Computed properties of Sc3NbMn4 (Pmmm)

Sc3NbMn4 was derived from Ti3NbMn4 (Pmmm) by replacing Ti by Sc.

The geometry is from PBEsol (VASP, 500 eV cutoff) under symmetry constraints. Single-point runs followed with r2SCAN (VASP). Values from the machine-learned potential MACE-MPA-0 follow a separate relaxation.

Computing times, on virtual CPUs of a shared Intel Xeon server
Method | k-points | One run
PBEsol (VASP) | 13×9×5 | 2.6 min on 16 CPUs
r2SCAN (VASP) | 13×9×5 | 4.6 min on 12 CPUs
MACE-MPA-0 | n/a | under 1 s on 1 CPU
One run is the wall time to compute the 8-atom cell from scratch, at fixed geometry with those k-points, plus any analysis of its bands, orbitals and charges, which differs between methods.

The formation energy's elemental references include antiferromagnetic fcc Mn. The density of states is a broadened average over interpolated bands, and can be 20% or more from the value at the Fermi level itself. The spins were started parallel, and another order may lie lower.

The crystal is orthorhombic (Pmmm). Its primitive cell in extended XYZ format, in Å:
8
Lattice="0 3.0899 0 4.4364 0 0 0 0 -8.8604" pbc="T T T"
Sc 0 0 0
Sc 2.218 0 -2.212
Sc 2.218 0 -6.648
Mn 2.218 1.545 0
Mn 2.218 1.545 -4.43
Mn 0 1.545 -2.433
Mn 0 1.545 -6.427
Nb 0 0 -4.43

At 0 K, MACE-MPA-0 finds it unstable, with imaginary vibration in a supercell of 64 atoms (down to 71i cm⁻¹). In PBEsol it is unstable against its elements.

Formation energy (eV/atom): PBEsol gives 0.068, MACE-MPA-0 gives 0.013
Spin moment per atom (μB): PBEsol gives 0.66, r2SCAN gives 1.10
Volume per atom (Å³): PBEsol gives 15.18, MACE-MPA-0 gives 16.31
Bulk modulus (GPa): MACE-MPA-0 gives 58
Density of states at E_F (states/eV per atom): PBEsol gives 1.27, r2SCAN gives 1.03

It has no band gap in PBEsol, and the states at the Fermi level are mainly Mn d.